Relaxed structures: Hf2S2SeTe

In Hf2S2SeTe at 1 GPa, every Hf atom was replaced by Ti, Ge or Zr. Each began in the structure of Hf2S2SeTe, and the atoms and the lattice relaxed at 1 GPa within its symmetry.

Hf2S2SeTe (Cm), at 1 GPa, relaxed in rev-vdW-DF2 (VASP):
{"group": "Cm", "cell": {"a": 13.708, "b": 3.696, "c": 6.39, "beta": 115.8}, "sites": [["Hf", "2a", 0.004, 0, 0.0127], ["Hf", "2a", 0.0052, 0.5, 0.496], ["S", "2a", 0.1183, 0, 0.4481], ["S", "2a", 0.3888, 0, 0.0597], ["Se", "2a", 0.1322, 0.5, 0.9532], ["Te", "2a", 0.3516, 0.5, 0.5302]]}

Ti2S2SeTe (Cm), at 1 GPa, relaxed in rev-vdW-DF2 (VASP):
{"group": "Cm", "cell": {"a": 13.456, "b": 3.447, "c": 6.062, "beta": 115.94}, "sites": [["S", "2a", 0.1196, 0, 0.4537], ["S", "2a", 0.3875, 0, 0.0542], ["Se", "2a", 0.1303, 0.5, 0.9541], ["Te", "2a", 0.3516, 0.5, 0.5272], ["Ti", "2a", 0.0052, 0, 0.0205], ["Ti", "2a", 0.0058, 0.5, 0.4902]]}

Ge2S2SeTe (Cm), at 1 GPa, relaxed in rev-vdW-DF2 (VASP):
{"group": "Cm", "cell": {"a": 12.544, "b": 3.475, "c": 6.633, "beta": 113.09}, "sites": [["Ge", "2a", 0.4921, 0, 0.4601], ["Ge", "2a", 0.4967, 0.5, 0.0226], ["S", "2a", 0.1175, 0.5, 0.2677], ["S", "2a", 0.3724, 0.5, 0.2255], ["Se", "2a", 0.3579, 0, 0.7183], ["Te", "2a", 0.1634, 0, 0.8057]]}

Zr2S2SeTe (Cm), at 1 GPa, relaxed in rev-vdW-DF2 (VASP):
{"group": "Cm", "cell": {"a": 13.728, "b": 3.718, "c": 6.449, "beta": 116.37}, "sites": [["S", "2a", 0.1204, 0, 0.4506], ["S", "2a", 0.3867, 0, 0.0568], ["Se", "2a", 0.1333, 0.5, 0.9561], ["Te", "2a", 0.3499, 0.5, 0.5266], ["Zr", "2a", 0.0033, 0, 0.0128], ["Zr", "2a", 0.0063, 0.5, 0.497]]}
